Computed properties of VW2 (C2/m)

This crystal was modelled from VMo2 (C2/m) by replacing Mo by W.

Method
Our DFT code relaxed the cell in r2SCAN, with our DFT code's soft PAW datasets, plane waves to 500 eV, Gaussian smearing of 0.1 eV. A copy was also relaxed with PBEsol (our DFT code) and the machine-learned potential SevenNet-0.

Computing times, on virtual CPUs of a shared AMD EPYC server
Method | k-points | One run
r2SCAN (our DFT code) | 9×9×8 | 61 s on 1 CPU
r2SCAN (VASP) | 9×9×8 | not given
PBEsol (our DFT code) | 9×9×8 | 52 s on 1 CPU
MS-B86bl (VASP) | 9×9×8 | not given
r2SCAN+rVV10 (our DFT code) | 9×9×8 | 32 s on 1 CPU
HSE06 (our DFT code) | 7×7×7 | 45 s on 4 CPUs
SevenNet-0 | n/a | under 1 s on 1 CPU
One run is the wall time to compute the 6-atom cell from scratch, at fixed geometry with those k-points, plus any analysis of its bands, orbitals and charges, which differs between methods.

The density of states is a broadened average over interpolated bands, and can be 20% or more from the value at the Fermi level itself.

Structure
The crystal is monoclinic (C2/m). Its primitive cell in extended XYZ format, in Å:
6
Lattice="4.657 -2.1907 0.0043 4.657 2.1907 0.0043 -3.081 0 4.4" pbc="T T T"
V 0.779 0 1.105
V 5.454 0 3.303
W -0.75 0 3.301
W 6.983 0 1.107
W 2.334 0 3.305
W 3.899 0 1.104

Properties
Property | r2SCAN | PBEsol | SevenNet-0
Formation energy (eV/atom) | −0.098 | −0.097 | −0.184
Volume per atom (Å³) | 14.97 | 14.74 | 15.28
Bulk modulus (GPa) | n/a | 282 | 279
Density of states at E_F (states/eV per atom) | 0.50 | 0.51 | n/a
Shear modulus (GPa) | n/a | 114 | 35
Debye temperature from elasticity (K) | n/a | 366 | 208
Highest phonon at Γ (cm⁻¹) | 296 | 295 | 214

It has no band gap in r2SCAN, and the states at the Fermi level are mainly V d and W d. It has none in HSE06 either.

Stability
At 0 K, r2SCAN finds no imaginary vibration at the zone centre.